Computed properties of BaSr3O8 (Pmm2)

This crystal was modelled from SrO2 (Pnma) by replacing 25% of the Sr by Ba in an ordered pattern.

How was it computed?
The geometry is from PBEsol (VASP, 520 eV cutoff) under symmetry constraints. Single-point runs followed with the hybrid HSE06 (Quantum ESPRESSO). Values from the machine-learned potential SevenNet-0 follow a separate relaxation.

Computing times, on virtual CPUs of a shared Intel Xeon server
Method | k-points | One run
PBEsol (VASP) | 3×5×5 | not given
r2SCAN (VASP) | 3×5×5 | not given
MGGAC (VASP) | 3×5×5 | not given
HSE06 (Quantum ESPRESSO) | 2×3×3 | 11 min on 16 CPUs
DD-RSH-CAM (VASP) | 2×3×3 | not given
SevenNet-0 | n/a | under 1 s on 1 CPU
One run is the wall time to compute the 12-atom cell from scratch, at fixed geometry with those k-points, plus any analysis of its bands, orbitals and charges, which differs between methods. One run of DD-RSH-CAM (VASP) leaves out the run for its permittivity.

The HSE06 k-mesh misses a band edge, which was reached by a step of 0.08 eV along the PBEsol bands. Optical values are for the mean permittivity over polarisations, from direct transitions, broadened by 0.1 eV or more, and lack excitons, local fields and phonons. They have a k-mesh of their own (6×8×8), which can leave them a few per cent off. For HSE06 they come from the transitions of PBEsol, all moved by the difference between the direct gaps, which can jump by a few tenths of an eV where that gap changes its k-point or its bands. The onset of absorption is not the band gap. In tests on known crystals, it was typically 23% too low in PBEsol and 8% too low in r2SCAN, but 9% too high with the hybrid HSE06. In tests on transparent crystals, the index at 589 nm was typically 11% too high in PBEsol and 6% too high in r2SCAN, and 3 or 4% off with the hybrid HSE06.

Where are the atoms?
The crystal is orthorhombic (Pmm2). Its primitive cell in POSCAR format:
BaSr3O8
1.0
8.1546 0 0.0001
0 4.9659 0
-0.0001 0 5.3401
O Ba Sr
8 1 3
Direct
0.8757 0.75 0.8608
0.1354 0.25 0.14
0.6303 0.25 0.3596
0.3537 0.75 0.6392
0.8757 0.75 0.1392
0.1354 0.25 0.86
0.6303 0.25 0.6404
0.3537 0.75 0.3608
0.6691 0.75 0.5
0.3309 0.25 0.5
0.8418 0.25 0
0.1681 0.75 0

What does the calculation predict?
Property | PBEsol | HSE06 | SevenNet-0
Band gap (eV) | 2.42 | 4.19 | n/a
Formation energy (eV/atom) | −1.961 | n/a | −1.862
Volume per atom (Å³) | 18.02 | n/a | 19.07
Onset of strong absorption (10 per μm), in eV | 5.43 | 5.99 | n/a
Reflectance at 589 nm (%) | 8.6 | 6.8 | n/a

In PBEsol the gap is indirect; the valence edge is mainly O p; the conduction edge is mainly O p. The hybrid DD-RSH-CAM in the program VASP disagrees on the band gap, giving 6.69 eV.

What is known of its stability?
At 0 K, SevenNet-0 finds no imaginary vibration in a supercell of 48 atoms.